Crystal record: Sc4FeZnAlGa (R3m)

Sc4FeZnAlGa was derived from Sc4CoZnGa2 (R-3m) by making a 1 + 1 superlattice of Ga and Al (0001) planes ({111} on the underlying cubic axes), then replacing Co by Fe.

r2SCAN: meta-GGA DFT (VASP), gave the structure
PBEsol: plane-wave DFT (GPAW), relaxed for itself
PET-OMat-S: machine-learned potential, relaxed for itself
rev-vdW-DF2: plane-wave DFT (VASP), at the r2SCAN geometry

Computing times, on virtual CPUs of a shared Intel Xeon server
Method | k-points | One run
r2SCAN (VASP) | 9×9×9 | not given
r2SCAN (GPAW) | 9×9×9 | 53 min on 8 CPUs
PBEsol (GPAW) | 9×9×9 | 15 min on 8 CPUs
rev-vdW-DF2 (VASP) | 9×9×9 | not given
MVS (VASP) | 9×9×9 | not given
PET-OMat-S | n/a | under 1 s on 1 CPU
PBEsol+DMFT (w2dynamics) | 8×8×8 | not given
One run is the wall time to compute the 8-atom cell from scratch, at fixed geometry with those k-points, plus any analysis of its bands, orbitals and charges, which differs between methods. DMFT's k-points and times are for primitive cells, which can have fewer atoms, and one run covers its bands and all the iterations of its loop.

The properties listed below are for a state with no moment on Fe. The density of states is a broadened average over interpolated bands, and can be 20% or more from the value at the Fermi level itself.

Method | Formation energy (eV/atom) | Volume per atom (Å³) | Bulk modulus (GPa) | Density of states at E_F (states/eV per atom)
r2SCAN | −0.382 | 17.79 | n/a | 0.46
PBEsol | −0.424 | 17.31 | n/a | 0.53
PET-OMat-S | −0.397 | 18.17 | 73 | n/a
rev-vdW-DF2 | n/a | n/a | n/a | 0.55

It has no band gap in r2SCAN, and the states at the Fermi level are mainly Sc d and Fe d. Dynamical mean-field theory (PBEsol+DMFT in w2dynamics; U = 6.6 eV and J = 0.82 eV on Fe d) describes the paramagnet at 600 K. Such results depend on U and J. The paramagnet is a Fermi liquid. It has a mass enhancement of 1.2 and no large unscreened d moment.

At 0 K, PET-OMat-S finds no imaginary vibration in a supercell of 64 atoms.

data_Sc4FeZnAlGa
_symmetry_space_group_name_H-M 'R3m'
_symmetry_Int_Tables_number 160
_cell_length_a 4.656
_cell_length_b 4.656
_cell_length_c 22.743
_cell_angle_alpha 90
_cell_angle_beta 90
_cell_angle_gamma 120
loop_
_atom_site_label
_atom_site_fract_x
_atom_site_fract_y
_atom_site_fract_z
Sc1 0 0 0.1196
Sc2 0 0 0.8777
Sc3 0 0 0.373
Sc4 0 0 0.6288
Fe1 0 0 0.998
Zn1 0 0 0.5031
Al1 0 0 0.2495
Ga1 0 0 0.7503